Relaxed structures: TaSe2

Shear strain was applied to TaSe2 between [1-100] and [11-20]. The strain is the decrease of the right angle between them, in hundredths of a radian. Only the atoms relaxed in the strained cells.

TaSe2 (R-3m), relaxed in rev-vdW-DF2 (CP2K):
{"group": "R-3m", "cell": {"a": 3.484, "c": 19.367}, "sites": [["Se", "6c", 0, 0, 0.2476], ["Ta", "3a", 0, 0, 0]]}

TaSe2 (R-3m), +1.12% shear strain between [1-100] and [11-20], relaxed in r2SCAN+D3(BJ) (our DFT code):
{"group": "P-1", "cell": {"a": 3.462, "b": 3.479, "c": 6.711, "alpha": 75.08, "beta": 75.1, "gamma": 60.48}, "sites": [["Se", "2i", 0.2483, 0.2503, 0.2553], ["Ta", "1a", 0, 0, 0]]}

TaSe2 (R-3m), +1.12% shear strain between [1-100] and [11-20], relaxed in rVV10 (our DFT code):
{"group": "P-1", "cell": {"a": 3.507, "b": 3.524, "c": 6.776, "alpha": 75.03, "beta": 75.05, "gamma": 60.48}, "sites": [["Se", "2i", 0.2472, 0.2493, 0.2585], ["Ta", "1a", 0, 0, 0]]}

TaSe2 (R-3m), +1.12% shear strain between [1-100] and [11-20], relaxed in HSE06+D3(BJ) (our DFT code):
{"group": "P-1", "cell": {"a": 3.386, "b": 3.402, "c": 6.49, "alpha": 74.9, "beta": 74.93, "gamma": 60.48}, "sites": [["Se", "2i", 0.2442, 0.2462, 0.2676], ["Ta", "1a", 0, 0, 0]]}

TaSe2 (R-3m), +1.12% shear strain between [1-100] and [11-20], relaxed in rev-vdW-DF2 (CP2K):
{"group": "P-1", "cell": {"a": 3.468, "b": 3.485, "c": 6.761, "alpha": 75.16, "beta": 75.19, "gamma": 60.48}, "sites": [["Se", "2i", 0.2477, 0.2497, 0.2571], ["Ta", "1a", 0, 0, 0]]}

TaSe2 (R-3m), +2.25% shear strain between [1-100] and [11-20], relaxed in r2SCAN+D3(BJ) (our DFT code):
{"group": "P-1", "cell": {"a": 3.445, "b": 3.479, "c": 6.708, "alpha": 75.17, "beta": 75.22, "gamma": 60.97}, "sites": [["Se", "2i", 0.2483, 0.2524, 0.2552], ["Ta", "1a", 0, 0, 0]]}

TaSe2 (R-3m), +2.25% shear strain between [1-100] and [11-20], relaxed in rVV10 (our DFT code):
{"group": "P-1", "cell": {"a": 3.489, "b": 3.524, "c": 6.773, "alpha": 75.12, "beta": 75.17, "gamma": 60.97}, "sites": [["Se", "2i", 0.2473, 0.2514, 0.2585], ["Ta", "1a", 0, 0, 0]]}

TaSe2 (R-3m), +2.25% shear strain between [1-100] and [11-20], relaxed in HSE06+D3(BJ) (our DFT code):
{"group": "P-1", "cell": {"a": 3.369, "b": 3.403, "c": 6.487, "alpha": 75.0, "beta": 75.05, "gamma": 60.97}, "sites": [["Se", "2i", 0.2442, 0.2482, 0.2676], ["Ta", "1a", 0, 0, 0]]}

TaSe2 (R-3m), +2.25% shear strain between [1-100] and [11-20], relaxed in rev-vdW-DF2 (CP2K):
{"group": "P-1", "cell": {"a": 3.451, "b": 3.485, "c": 6.758, "alpha": 75.26, "beta": 75.31, "gamma": 60.97}, "sites": [["Se", "2i", 0.2477, 0.2518, 0.2571], ["Ta", "1a", 0, 0, 0]]}

TaSe2 (R-3m), +3.38% shear strain between [1-100] and [11-20], relaxed in r2SCAN+D3(BJ) (our DFT code):
{"group": "P-1", "cell": {"a": 3.428, "b": 3.479, "c": 6.705, "alpha": 75.26, "beta": 75.34, "gamma": 61.46}, "sites": [["Se", "2i", 0.2485, 0.2545, 0.2552], ["Ta", "1a", 0, 0, 0]]}

TaSe2 (R-3m), +3.38% shear strain between [1-100] and [11-20], relaxed in rVV10 (our DFT code):
{"group": "P-1", "cell": {"a": 3.472, "b": 3.524, "c": 6.77, "alpha": 75.22, "beta": 75.29, "gamma": 61.46}, "sites": [["Se", "2i", 0.2474, 0.2535, 0.2585], ["Ta", "1a", 0, 0, 0]]}

TaSe2 (R-3m), +3.38% shear strain between [1-100] and [11-20], relaxed in HSE06+D3(BJ) (our DFT code):
{"group": "P-1", "cell": {"a": 3.353, "b": 3.403, "c": 6.484, "alpha": 75.09, "beta": 75.17, "gamma": 61.46}, "sites": [["Se", "2i", 0.2443, 0.2503, 0.2676], ["Ta", "1a", 0, 0, 0]]}

TaSe2 (R-3m), +3.38% shear strain between [1-100] and [11-20], relaxed in rev-vdW-DF2 (CP2K):
{"group": "P-1", "cell": {"a": 3.434, "b": 3.485, "c": 6.755, "alpha": 75.35, "beta": 75.43, "gamma": 61.46}, "sites": [["Se", "2i", 0.2478, 0.254, 0.2571], ["Ta", "1a", 0, 0, 0]]}
